Relaxed structures: BaSnCuSe3

Biaxial strain was applied to BaSnCuSe3 in the (010) plane. Positive strain is tensile. Indices refer to the conventional cell of the ordered crystal (P21/m). The atoms and the rest of the lattice relaxed, so that the only stress is the imposed one.

BaSnCuSe3 (P21/m), relaxed in PBEsol (VASP):
{"group": "P2_1/m", "cell": {"a": 8.808, "b": 4.134, "c": 8.948, "beta": 105.43}, "sites": [["Ba", "2e", 0.1825, 0.75, 0.2442], ["Cu", "2e", 0.0692, 0.75, 0.58], ["Se", "2e", 0.1168, 0.75, 0.8639], ["Se", "2e", 0.2128, 0.25, 0.5318], ["Se", "2e", 0.446, 0.25, 0.182], ["Sn", "2e", 0.3402, 0.25, 0.8555]]}

BaSnCuSe3 (P21/m), -2% biaxial strain in the (010) plane, relaxed in r2SCAN (VASP):
{"group": "P2_1/m", "cell": {"a": 8.731, "b": 4.25, "c": 8.893, "beta": 105.81}, "sites": [["Ba", "2e", 0.1892, 0.75, 0.2474], ["Cu", "2e", 0.0686, 0.75, 0.5797], ["Se", "2e", 0.1168, 0.75, 0.865], ["Se", "2e", 0.2151, 0.25, 0.5339], ["Se", "2e", 0.452, 0.25, 0.1857], ["Sn", "2e", 0.3383, 0.25, 0.8568]]}

BaSnCuSe3 (P21/m), -2% biaxial strain in the (010) plane, relaxed in PBEsol (VASP):
{"group": "P2_1/m", "cell": {"a": 8.632, "b": 4.194, "c": 8.769, "beta": 105.42}, "sites": [["Ba", "2e", 0.186, 0.75, 0.2476], ["Cu", "2e", 0.0698, 0.75, 0.5803], ["Se", "2e", 0.1153, 0.75, 0.8669], ["Se", "2e", 0.2164, 0.25, 0.5335], ["Se", "2e", 0.4517, 0.25, 0.1901], ["Sn", "2e", 0.3391, 0.25, 0.8593]]}

BaSnCuSe3 (P21/m), -1% biaxial strain in the (010) plane, relaxed in r2SCAN (VASP):
{"group": "P2_1/m", "cell": {"a": 8.82, "b": 4.221, "c": 8.984, "beta": 105.81}, "sites": [["Ba", "2e", 0.1878, 0.75, 0.2462], ["Cu", "2e", 0.0684, 0.75, 0.5799], ["Se", "2e", 0.1173, 0.75, 0.8637], ["Se", "2e", 0.2134, 0.25, 0.5332], ["Se", "2e", 0.4497, 0.25, 0.1821], ["Sn", "2e", 0.3386, 0.25, 0.8551]]}

BaSnCuSe3 (P21/m), -1% biaxial strain in the (010) plane, relaxed in PBEsol (VASP):
{"group": "P2_1/m", "cell": {"a": 8.72, "b": 4.164, "c": 8.858, "beta": 105.42}, "sites": [["Ba", "2e", 0.1841, 0.75, 0.246], ["Cu", "2e", 0.0694, 0.75, 0.5802], ["Se", "2e", 0.1162, 0.75, 0.8655], ["Se", "2e", 0.2147, 0.25, 0.5327], ["Se", "2e", 0.4487, 0.25, 0.1859], ["Sn", "2e", 0.3397, 0.25, 0.8572]]}

BaSnCuSe3 (P21/m), +1% biaxial strain in the (010) plane, relaxed in r2SCAN (VASP):
{"group": "P2_1/m", "cell": {"a": 8.998, "b": 4.165, "c": 9.165, "beta": 105.81}, "sites": [["Ba", "2e", 0.1855, 0.75, 0.2432], ["Cu", "2e", 0.0682, 0.75, 0.5791], ["Se", "2e", 0.1176, 0.75, 0.8602], ["Se", "2e", 0.2098, 0.25, 0.5312], ["Se", "2e", 0.4452, 0.25, 0.1744], ["Sn", "2e", 0.3387, 0.25, 0.8522]]}

BaSnCuSe3 (P21/m), +1% biaxial strain in the (010) plane, relaxed in PBEsol (VASP):
{"group": "P2_1/m", "cell": {"a": 8.896, "b": 4.104, "c": 9.037, "beta": 105.42}, "sites": [["Ba", "2e", 0.1811, 0.75, 0.2424], ["Cu", "2e", 0.0691, 0.75, 0.5797], ["Se", "2e", 0.117, 0.75, 0.8622], ["Se", "2e", 0.2108, 0.25, 0.5307], ["Se", "2e", 0.4434, 0.25, 0.1781], ["Sn", "2e", 0.3405, 0.25, 0.8541]]}

BaSnCuSe3 (P21/m), +2% biaxial strain in the (010) plane, relaxed in r2SCAN (VASP):
{"group": "P2_1/m", "cell": {"a": 9.087, "b": 4.137, "c": 9.256, "beta": 105.81}, "sites": [["Ba", "2e", 0.1843, 0.75, 0.2412], ["Cu", "2e", 0.0685, 0.75, 0.5785], ["Se", "2e", 0.1175, 0.75, 0.8584], ["Se", "2e", 0.2076, 0.25, 0.5299], ["Se", "2e", 0.4429, 0.25, 0.1706], ["Sn", "2e", 0.3387, 0.25, 0.8513]]}

BaSnCuSe3 (P21/m), +2% biaxial strain in the (010) plane, relaxed in PBEsol (VASP):
{"group": "P2_1/m", "cell": {"a": 8.984, "b": 4.075, "c": 9.127, "beta": 105.42}, "sites": [["Ba", "2e", 0.18, 0.75, 0.2404], ["Cu", "2e", 0.0691, 0.75, 0.5794], ["Se", "2e", 0.1171, 0.75, 0.8604], ["Se", "2e", 0.2087, 0.25, 0.5295], ["Se", "2e", 0.4409, 0.25, 0.174], ["Sn", "2e", 0.3407, 0.25, 0.8528]]}

BaSnCuSe3 (P21/m), +2% biaxial strain in the (010) plane, other dimensions held, relaxed in r2SCAN (VASP):
{"group": "P2_1/m", "cell": {"a": 9.087, "b": 4.192, "c": 9.256, "beta": 105.81}, "sites": [["Ba", "2e", 0.1842, 0.75, 0.2409], ["Cu", "2e", 0.0687, 0.75, 0.5786], ["Se", "2e", 0.118, 0.75, 0.8575], ["Se", "2e", 0.2066, 0.25, 0.5293], ["Se", "2e", 0.4428, 0.25, 0.1703], ["Sn", "2e", 0.339, 0.25, 0.8514]]}

BaSnCuSe3 (P21/m), +2% biaxial strain in the (010) plane, other dimensions held, relaxed in PBEsol (VASP):
{"group": "P2_1/m", "cell": {"a": 8.984, "b": 4.133, "c": 9.127, "beta": 105.42}, "sites": [["Ba", "2e", 0.1794, 0.75, 0.2399], ["Cu", "2e", 0.0696, 0.75, 0.5789], ["Se", "2e", 0.1181, 0.75, 0.8592], ["Se", "2e", 0.2076, 0.25, 0.5287], ["Se", "2e", 0.4407, 0.25, 0.1735], ["Sn", "2e", 0.3412, 0.25, 0.8525]]}
